VTaNb2N4 (P4/mmm)

VTaNb2N4 was derived from TiTaNb2N4 (P4/mmm; itself made from NbN by substitution) by replacing Ti by V.

VASP relaxed the cell in PBEsol, with PBE PAW potentials (N, V_sv, Nb_sv, Ta_pv), a 520 eV cutoff, Gaussian smearing of 0.1 eV. A copy was also relaxed with the machine-learned potential SevenNet-0.

Computing times, on virtual CPUs of a shared server
Method | k-points | One run
PBEsol (VASP) | 11×11×4 | 3.5 min on 2 CPUs
SevenNet-0 | n/a | under 1 s on 1 CPU
One run is the wall time to compute the 8-atom cell from scratch, at fixed geometry with those k-points, plus any analysis of its bands, orbitals and charges, which differs between methods.

A machine-learned potential finds that this structure, once disturbed, distorts and gains at least 62 meV per atom. The density of states is a broadened average over interpolated bands, and can be 20% or more from the value at the Fermi level itself. Bulk VTaNb2N4 was computed with parallel spins. At its relaxed geometry under PBEsol, one antiparallel start ends about 45 meV per magnetic atom higher, and no other order was tried.

The crystal is tetragonal (P4/mmm). Its primitive cell in extended XYZ format, in Å:
8
Lattice="3.0629 0 0 0 3.0629 0 0 0 8.6088" pbc="T T T"
N 0 0 0
N 1.531 1.531 2.203
N 0 0 4.304
N 1.531 1.531 6.406
V 1.531 1.531 4.304
Nb 0 0 2.236
Nb 0 0 6.373
Ta 1.531 1.531 0

Formation energy (eV/atom): PBEsol gives −1.152, SevenNet-0 gives −0.896
Spin moment per atom (μB): PBEsol gives 0.10
Volume per atom (Å³): PBEsol gives 10.10, SevenNet-0 gives 10.52
Bulk modulus (GPa): SevenNet-0 gives 201
Density of states at E_F (states/eV per atom): PBEsol gives 0.56

It has no band gap in PBEsol, and the states at the Fermi level are mainly V d and Nb d.

At 0 K, SevenNet-0 finds it unstable, with imaginary vibration at the zone centre (down to 203i cm⁻¹).